Relaxed structures: BaFe2PAs

Films of BaFe2PAs with (100) faces were cut to different thicknesses. Each has the bulk's composition, and bare surfaces. The in-plane lattice was held at the bulk's, and all atoms relaxed.

BaFe2PAs (I4mm), relaxed in PBEsol (VASP):
{"group": "I4mm", "cell": {"a": 3.832, "c": 12.267}, "sites": [["As", "2a", 0, 0, 0.3471], ["Ba", "2a", 0, 0, 0.0042], ["Fe", "4b", 0, 0.5, 0.2443], ["P", "2a", 0, 0, 0.6601]]}

The (100) surface of BaFe2PAs (I4mm), 3.8 Å film, spin-polarized, relaxed in PBEsol (VASP):
10
Lattice="3.8309 0 0 0 12.2733 0 0 0 14.9158" pbc="T T F"
As 1.915 2.164 5.482
Fe 0 3.253 6.201
P 1.915 9.853 6.56
Ba 0 0.128 7.263
Fe 0 9.148 7.291
Fe 1.915 3.012 7.625
Ba 1.915 6.265 7.653
P 0 3.717 8.356
Fe 1.915 9.389 8.715
As 0 8.301 9.434
